Dy3Ni2Si2 (Pbcm)

The starting structure is that of Tm3Rh2Ge2 (Pbcm), with Tm replaced by Dy, Rh replaced by Ni, and Ge replaced by Si.

VASP relaxed the atoms and the lattice in PBE, with PBE PAW potentials (Si, Ni_pv, Dy_3), a 520 eV cutoff, Gaussian smearing of 0.1 eV and 5×4×2 k-points along the computed cell's own vectors. The spins are collinear and spin–orbit coupling is left out, so no moment has an orbital part. An atom's moment is the part within a sphere round it, so the atoms' moments needn't add up to the cell's.

Computing times, on virtual CPUs of a shared Intel Xeon server
Method | k-points | Work | Runs | Total CPU time
PBE (VASP) | 5×4×2 | 1 cell of 28 atoms, relaxed | 5 | 9.1 h
A total includes any relaxation, mostly from another method's geometry, and further runs for band edges, spin states, other properties or references, whose cells and meshes can differ.

The 4f electrons of Dy are frozen in the core, as in Dy³⁺, so no computed moment includes theirs. By Hund's rules the free ion has 10 μB, from spin and orbit together, and a crystal's field can lower that. The PBE formation energy is against the pure elements, each relaxed by the same method, and has no fitted corrections. In a test on known compounds, such values lay typically 0.05 eV per atom from measured enthalpies, and over 0.18 in one case of ten. It doesn't show whether the crystal is stable against other compounds.

Property | Method and value
Net spin moment of the 28-atom cell, without the 4f electrons of Dy | PBE gives 0.00 μB
Formation energy | PBE gives −0.724 eV/atom
Volume | PBE gives 18.90 Å³ per atom

In PBE the state given has no atom with a moment of 0.1 μB or more, and no gap or one of under 0.1 eV. Its spins started with sizes of 1.5 μB on Ni. The crystal was first relaxed from a start with parallel spins, and two other patterns of signs were then tried at that geometry. Both ended with much the same moments as the first. An order that wasn't tried may lie lower. The relaxation kept the symmetry of the atoms and their starting spins. Any distortions of under 0.02 Å were then averaged out.

The crystal is orthorhombic, Pbcm (No. 57), with a = 5.501 Å, b = 7.718 Å, c = 12.465 Å. These and the sites are of the conventional cell, and the computed one has 28 atoms.

Element | Site | Position | Spin moment in PBE, without the 4f electrons of Dy (μB)
Si | 4d | 0.1584, 0.0976, 1/4 | 0.00
Si | 4c | 0.6403, 1/4, 0 | 0.00
Ni | 8e | 0.3829, 0.0345, 0.0888 | 0.00
Dy | 4d | 0.6366, 0.2482, 1/4 | 0.00
Dy | 8e | 0.1329, 0.3915, 0.1024 | 0.00